Relaxed structures: YHfNi

One point defect at a time was put into YHfNi: Ni vacancy; Y vacancy; Y interstitial. The perfect cell has 24 atoms. Its lattice was held, and the atoms relaxed.

YHfNi (P4/nmm), relaxed in PBEsol:
{"group": "P4/nmm", "origin": 2, "cell": {"a": 4.447, "c": 6.34}, "sites": [["Hf", "2a", 0.25, 0.75, 0], ["Ni", "2c", 0.25, 0.25, 0.8019], ["Y", "2c", 0.25, 0.25, 0.3811]]}

A neutral Ni vacancy in YHfNi (P4/nmm), 24-atom cell, relaxed in r2SCAN:
{"group": "I4mm", "cell": {"a": 8.988, "c": 12.772}, "sites": [["Hf", "8d", 0, 0.2484, 0.497], ["Hf", "8d", 0, 0.2496, 0.0034], ["Ni", "2a", 0, 0, 0.9026], ["Ni", "4b", 0, 0.5, 0.4043], ["Ni", "8c", 0.2465, 0.2465, 0.5957], ["Y", "2a", 0, 0, 0.2058], ["Y", "2a", 0, 0, 0.6897], ["Y", "4b", 0, 0.5, 0.1906], ["Y", "8c", 0.2417, 0.2417, 0.8067]]}

A neutral Ni vacancy in YHfNi (P4/nmm), 24-atom cell, relaxed in PBEsol:
{"group": "I4mm", "cell": {"a": 8.894, "c": 12.68}, "sites": [["Hf", "8d", 0, 0.2465, 0.494], ["Hf", "8d", 0, 0.2498, 0.0046], ["Ni", "2a", 0, 0, 0.9018], ["Ni", "4b", 0, 0.5, 0.4027], ["Ni", "8c", 0.2462, 0.2462, 0.5975], ["Y", "2a", 0, 0, 0.2085], ["Y", "2a", 0, 0, 0.6879], ["Y", "4b", 0, 0.5, 0.1893], ["Y", "8c", 0.2409, 0.2409, 0.8082]]}

A neutral Y vacancy in YHfNi (P4/nmm), 24-atom cell, relaxed in r2SCAN:
{"group": "I4mm", "cell": {"a": 8.988, "c": 12.772}, "sites": [["Hf", "8d", 0, 0.2505, 0.9976], ["Hf", "8d", 0, 0.2508, 0.5039], ["Ni", "2a", 0, 0, 0.4079], ["Ni", "2a", 0, 0, 0.9007], ["Ni", "4b", 0, 0.5, 0.4026], ["Ni", "8c", 0.2469, 0.2469, 0.5962], ["Y", "2a", 0, 0, 0.6983], ["Y", "4b", 0, 0.5, 0.1902], ["Y", "8c", 0.2318, 0.2318, 0.3065]]}

A neutral Y vacancy in YHfNi (P4/nmm), 24-atom cell, relaxed in PBEsol:
{"group": "I4mm", "cell": {"a": 8.894, "c": 12.68}, "sites": [["Hf", "8d", 0, 0.2497, 0.999], ["Hf", "8d", 0, 0.2506, 0.5027], ["Ni", "2a", 0, 0, 0.4044], ["Ni", "2a", 0, 0, 0.8998], ["Ni", "4b", 0, 0.5, 0.4017], ["Ni", "8c", 0.2462, 0.2462, 0.5976], ["Y", "2a", 0, 0, 0.696], ["Y", "4b", 0, 0.5, 0.1895], ["Y", "8c", 0.2337, 0.2337, 0.3075]]}
